Relaxed structures: PbSnS2

In PbSnS2, one S atom in 12 (site 2 of 6) was replaced by P, Br or I. All runs used one cell of 24 atoms, in which the atoms and the lattice relaxed.

PbSnS2 (P1), relaxed in PBEsol (our DFT code):
24
Lattice="0.0004 8.2257 0.0002 2.375 4.1128 -6.721 -10.6841 2.0558 0.0009" pbc="T T T"
Sn -8.294 6.168 -6.699
Sn -8.294 10.281 -6.699
S 0.074 4.113 -5.048
S -3.593 6.169 -5.009
S -7.158 8.225 -5.007
S 0.074 8.226 -5.048
S -3.593 10.282 -5.009
S -7.157 12.338 -5.007
Sn -9.483 4.113 -3.363
Sn -5.969 6.169 -3.37
Sn -9.483 8.225 -3.363
Sn -5.969 10.282 -3.37
Pb -2.346 4.112 -3.342
Pb -2.346 8.225 -3.342
S -4.789 4.112 -1.74
S -8.339 6.168 -1.741
S -4.789 8.225 -1.74
S -8.339 10.281 -1.741
S -1.11 2.057 -1.624
S -1.11 6.17 -1.624
Pb -3.561 2.057 -0.006
Pb -7.156 4.112 -0.008
Pb -3.561 6.17 -0.005
Pb -7.156 8.225 -0.008

P substituting for S (site 2 of 6) in PbSnS2 (P1), 1 in 12, relaxed in PBEsol (our DFT code):
24
Lattice="0.0155 8.1843 -0.0224 2.3633 4.1149 -6.6865 -10.695 2.0259 -0.0406" pbc="T T T"
Pb -4.77 8.227 -6.7
Sn -8.314 10.257 -6.736
Pb -1.251 10.25 -6.694
Pb -4.757 12.251 -6.707
S 0.045 4.106 -5.057
S 0.071 8.196 -5.053
S -3.607 6.147 -4.998
S -7.143 8.179 -4.994
P -3.611 10.236 -5.005
S -7.153 12.274 -5.019
Pb -2.377 4.064 -3.382
Sn -5.992 6.144 -3.396
Sn -9.505 8.194 -3.38
Pb -2.377 8.232 -3.392
Sn -5.9 10.226 -3.447
Sn -9.477 12.247 -3.401
S -4.8 4.079 -1.767
S -8.344 6.127 -1.78
S -4.791 8.182 -1.777
S -8.391 10.222 -1.817
S -1.108 2.048 -1.603
S -1.053 6.135 -1.584
Sn -10.642 10.198 -0.076
Pb -3.56 2.031 -0.02

P substituting for S (site 2 of 6) in PbSnS2 (P1), 1 in 12, relaxed in r2SCAN (our DFT code) (doubtful: this method may have relaxed the cell to another structure than the given one):
24
Lattice="0.0019 8.2909 -0.0124 2.3841 4.156 -6.802 -10.7914 2.0703 -0.0272" pbc="T T T"
Pb -4.814 8.341 -6.801
Sn 2.337 8.355 -6.796
Pb -1.267 10.383 -6.793
Pb -4.825 12.418 -6.799
S 0.032 4.1 -5.17
S 0.09 8.32 -5.155
S -3.599 6.231 -5.105
P -3.671 10.366 -5.065
S -7.214 12.445 -5.071
S -7.19 8.27 -4.995
Pb -2.427 4.114 -3.457
Pb -2.453 8.346 -3.451
Sn -5.952 10.376 -3.484
Sn -6.099 6.247 -3.444
Sn -9.542 8.327 -3.404
Sn -9.584 12.422 -3.449
S -4.846 4.085 -1.773
S -8.373 6.236 -1.827
S -4.833 8.314 -1.789
S -8.498 10.339 -1.844
S -1.099 2.072 -1.634
S -1.056 6.21 -1.538
Pb -3.599 2.06 -0.024
Sn 0.004 8.274 -0.045

P substituting for S (site 2 of 6) in PbSnS2 (P1), 1 in 12, relaxed in HSE06 (our DFT code) (doubtful: this method may have relaxed the cell to another structure than the given one):
24
Lattice="-0.0007 8.3305 0.0132 2.3775 4.1542 -6.8202 -10.7539 2.0833 -0.016" pbc="T T T"
Pb -1.196 6.245 -6.813
Pb -4.796 8.38 -6.778
Pb -1.29 10.415 -6.796
Sn -8.403 10.519 -6.735
Pb -4.805 12.468 -6.747
S 0.06 4.14 -5.273
S 0.097 8.294 -5.155
S -3.553 6.193 -5.138
P -3.653 10.408 -5.055
S -7.212 12.333 -5.077
S -7.144 8.408 -4.95
Pb -2.476 4.119 -3.461
Sn -6.025 10.417 -3.515
Sn -9.529 4.14 -3.363
Sn -9.501 8.406 -3.402
Pb -2.438 8.381 -3.417
Sn -6.037 6.324 -3.337
S -8.384 10.408 -1.92
S -4.815 4.169 -1.787
S -8.297 6.223 -1.8
S -4.84 8.259 -1.789
S -1.11 1.945 -1.688
S -1.054 6.292 -1.497
Sn -0.122 8.32 -0.039

P substituting for S (site 2 of 6) in PbSnS2 (P1), 1 in 12, relaxed in LDA (CP2K):
24
Lattice="0.0145 8.0872 -0.0224 2.3349 4.0661 -6.6002 -10.5739 2.003 -0.042" pbc="T T T"
Pb -4.704 8.133 -6.61
Pb -1.235 10.129 -6.605
Pb -4.691 12.102 -6.616
S 0.025 4.059 -4.987
S 0.052 8.1 -4.985
S -7.069 12.132 -4.967
S -3.562 6.075 -4.942
S -7.058 8.08 -4.94
P -3.565 10.115 -4.949
Sn -5.915 6.072 -3.352
Pb -2.358 8.137 -3.356
Sn -5.828 10.106 -3.396
Sn -9.376 12.101 -3.354
Pb -2.357 4.014 -3.345
Sn -9.401 8.096 -3.337
S -8.294 10.103 -1.783
S -4.74 4.031 -1.733
S -8.248 6.056 -1.745
S -4.73 8.086 -1.743
S -1.113 2.025 -1.599
S -1.056 6.061 -1.58
Sn -10.559 6.071 -0.058
Sn -10.524 10.076 -0.079
Pb -3.519 2.008 -0.018

Br substituting for S (site 2 of 6) in PbSnS2 (P1), 1 in 12, relaxed in PBEsol (our DFT code):
24
Lattice="-0.0193 8.3079 0.0167 2.3906 4.1347 -6.8044 -10.7216 2.1022 0.0341" pbc="T T T"
Sn -8.363 6.315 -6.669
Sn -8.296 10.369 -6.681
S 0.074 4.153 -5.091
S 0.055 8.28 -5.076
S -3.619 6.224 -5.031
S -7.221 8.316 -5.029
Br -3.599 10.385 -5.047
S -7.227 12.453 -4.987
Sn 1.202 6.189 -3.459
Sn 1.157 2.115 -3.434
Pb -2.304 4.267 -3.258
Sn -5.97 6.247 -3.342
Pb -2.282 8.217 -3.256
Sn -6.174 10.442 -3.281
S -4.829 4.166 -1.725
S -8.39 6.239 -1.716
S -4.837 8.294 -1.699
S -8.417 10.409 -1.733
S -1.135 2.065 -1.601
S -1.099 6.232 -1.612
Pb -7.262 4.083 -0.069
Pb -3.469 6.234 -0.063
Pb -3.623 2.098 0.005
Pb -7.284 8.422 -0.049

Br substituting for S (site 2 of 6) in PbSnS2 (P1), 1 in 12, relaxed in LDA (CP2K):
24
Lattice="-0.0311 8.2031 0.0229 2.3548 4.0739 -6.7397 -10.593 2.0911 0.0345" pbc="T T T"
Sn -8.26 6.217 -6.608
Sn -8.201 10.241 -6.632
S 0.058 4.093 -5.036
S -3.588 6.156 -4.981
S -7.142 8.216 -4.989
S 0.02 8.184 -5.018
Br -3.571 10.256 -4.997
S -7.153 12.326 -4.947
Sn 1.133 2.076 -3.405
Sn 1.173 6.099 -3.415
Sn -5.895 6.171 -3.321
Pb -2.286 4.205 -3.227
Pb -2.27 8.116 -3.233
Sn -6.091 10.296 -3.229
S -4.765 4.117 -1.695
S -8.302 6.18 -1.677
S -4.788 8.215 -1.671
S -8.318 10.285 -1.687
S -1.145 2.055 -1.598
S -1.122 6.154 -1.608
Pb -7.167 4.038 -0.061
Pb -3.438 6.159 -0.052
Pb -3.575 2.078 0.008
Pb -7.191 8.324 -0.04

I substituting for S (site 2 of 6) in PbSnS2 (P1), 1 in 12, relaxed in PBEsol (our DFT code):
24
Lattice="-0.0358 8.3486 0.0263 2.3884 4.1439 -6.8363 -10.7431 2.1339 0.0419" pbc="T T T"
Sn -8.381 6.383 -6.706
Sn -8.283 10.434 -6.698
S 0.058 4.165 -5.133
S -3.617 6.24 -5.06
S 0.049 8.299 -5.111
I -3.622 10.431 -5.061
S -7.21 8.369 -5.041
S -7.246 12.487 -5.013
Sn 1.147 2.132 -3.477
Sn 1.212 6.203 -3.508
Sn -5.947 6.301 -3.35
Sn -6.267 10.52 -3.281
Pb -2.263 4.34 -3.237
Pb -2.234 8.205 -3.239
S -8.545 10.471 -1.776
S -4.834 4.188 -1.736
S -8.398 6.27 -1.721
S -4.841 8.311 -1.71
S -1.129 2.052 -1.63
S -0.997 6.26 -1.584
Pb -7.31 4.067 -0.129
Pb -3.412 6.263 -0.101
Pb -7.335 8.521 -0.097
Pb -3.636 2.114 -0.01

I substituting for S (site 2 of 6) in PbSnS2 (P1), 1 in 12, relaxed in OFR2 (VASP):
24
Lattice="-0.0445 8.4089 0.0313 2.3948 4.1674 -6.8634 -10.7532 2.1605 0.0574" pbc="T T T"
Sn 2.355 4.307 -6.783
Sn -8.288 10.52 -6.697
S 0.078 4.208 -5.157
S -3.623 6.269 -5.067
S 0.032 8.329 -5.117
S -7.237 8.447 -5.064
I -3.625 10.508 -5.076
S -7.27 12.538 -5.009
Sn 1.164 2.151 -3.493
Sn 1.215 6.24 -3.536
Sn -5.925 6.361 -3.322
Sn -6.285 10.616 -3.288
Pb -2.268 4.38 -3.249
Pb -2.232 8.266 -3.244
S -8.533 10.571 -1.773
S -4.831 4.238 -1.731
S -8.411 6.309 -1.699
S -4.854 8.338 -1.682
S -1.147 2.043 -1.634
S -1.027 6.307 -1.602
Pb -7.319 4.113 -0.121
Pb -3.415 6.312 -0.09
Pb -7.346 8.593 -0.087
Pb -3.638 2.14 -0.001

I substituting for S (site 2 of 6) in PbSnS2 (P1), 1 in 12, relaxed in LDA (CP2K):
24
Lattice="-0.0289 8.2489 0.0246 2.3657 4.0974 -6.7535 -10.6341 2.1 0.0377" pbc="T T T"
Sn -8.289 6.284 -6.625
Sn -8.176 10.306 -6.647
S 0.045 4.113 -5.068
S -3.59 6.171 -4.997
S 0.021 8.213 -5.036
S -7.126 8.253 -4.994
I -3.571 10.3 -5.005
S -7.163 12.349 -4.966
Sn 1.202 6.129 -3.463
Sn 1.099 10.345 -3.417
Sn -5.871 6.219 -3.33
Pb -2.242 4.284 -3.207
Pb -2.207 8.111 -3.206
Sn -6.173 10.377 -3.233
S -4.775 4.127 -1.707
S -8.328 6.194 -1.674
S -4.8 8.228 -1.68
S -8.44 10.337 -1.742
S -1.143 2.034 -1.615
S -0.998 6.177 -1.579
Pb -7.215 4.011 -0.128
Pb -3.374 6.189 -0.102
Pb -7.232 8.412 -0.102
Pb -3.588 2.096 -0.017
